Fe6PtPd (C2/m)

Fe6PtPd was derived from Fe6PtPd (Cmmm) by rearranging the Pd and Pt atoms into a pattern of space group C2/m.

The geometry is from PBEsol (420 eV cutoff) under symmetry constraints. Single-point runs followed with the hybrid HSE06. Values from the machine-learned potential MACE-MPA-0 and r2SCAN follow a separate relaxation.

Computing times, on virtual CPUs of a shared AMD EPYC server
Method | k-points | One run
PBEsol | 5×5×4 | 3.8 min on 2 CPUs
r2SCAN | 5×5×4 | 97 s on 4 CPUs
HSE06 | 5×5×4 | 5 min on 16 CPUs
MACE-MPA-0 | n/a | under 1 s on 1 CPU
PBEsol+DMFT (w2dynamics) | 6×6×4 | not given
One run is the wall time to compute the 24-atom cell from scratch, at fixed geometry with those k-points, plus any analysis of its bands, orbitals and charges, which differs between methods. DMFT's k-points and times are for primitive cells, which can have fewer atoms, and one run covers its bands and all the iterations of its loop.

HSE06 tends to make a metal's bands too wide and its moments too large, so a GGA is often nearer to measurement. The density of states is a broadened average over interpolated bands, and can be 20% or more from the value at the Fermi level itself. The spins were started parallel, and another order may lie lower.

Property | PBEsol | HSE06 | MACE-MPA-0 | r2SCAN
Formation energy (eV/atom) | 0.034 | n/a | −0.006 | −0.084
Spin moment per atom (μB) | 2.06 | 2.40 | n/a | 2.30
Volume per atom (Å³) | 12.39 | n/a | 13.04 | 13.05
Bulk modulus (GPa) | n/a | n/a | 153 | n/a
Density of states within 0.4 eV of E_F (states/eV per atom) | 1.16 | 0.36 | n/a | 0.70

It has no band gap in PBEsol, and the states at the Fermi level are mainly Fe d. It has none in HSE06 either. Dynamical mean-field theory (PBEsol+DMFT in w2dynamics; U = 6.6 eV and J = 0.82 eV on Fe d; U = 5.1 eV and J = 0.7 eV on Pd d) describes the paramagnet at 600 K. Such results depend on U and J. The paramagnet is a metal whose carriers scatter strongly off the large moments of Fe, so no mass enhancement is given. It has unscreened d moments of up to 2.1 μB.

At 0 K, MACE-MPA-0 finds no imaginary vibration at the zone centre. In PBEsol it is unstable against its elements.

The crystal is monoclinic, C2/m (No. 12), with a = 10.378 Å, b = 7.371 Å, c = 8.199 Å, β = 108.5°. Its sites are Fe 8j (0.0928, 0.250, 0.340), 4e (1/4, 1/4, 0), 4i (0.0759, 0, 0.833), 4i (0.4232, 0, 0.166), 4i (0.2495, 0, 0.499), 8j (0.3394, 0.249, 0.327), 4g (0, 0.251, 0); Pd 4i (0.1702, 0, 0.166), 2c (0, 0, 1/2); Pt 2d (0, 1/2, 1/2), 4i (0.6727, 0, 0.167).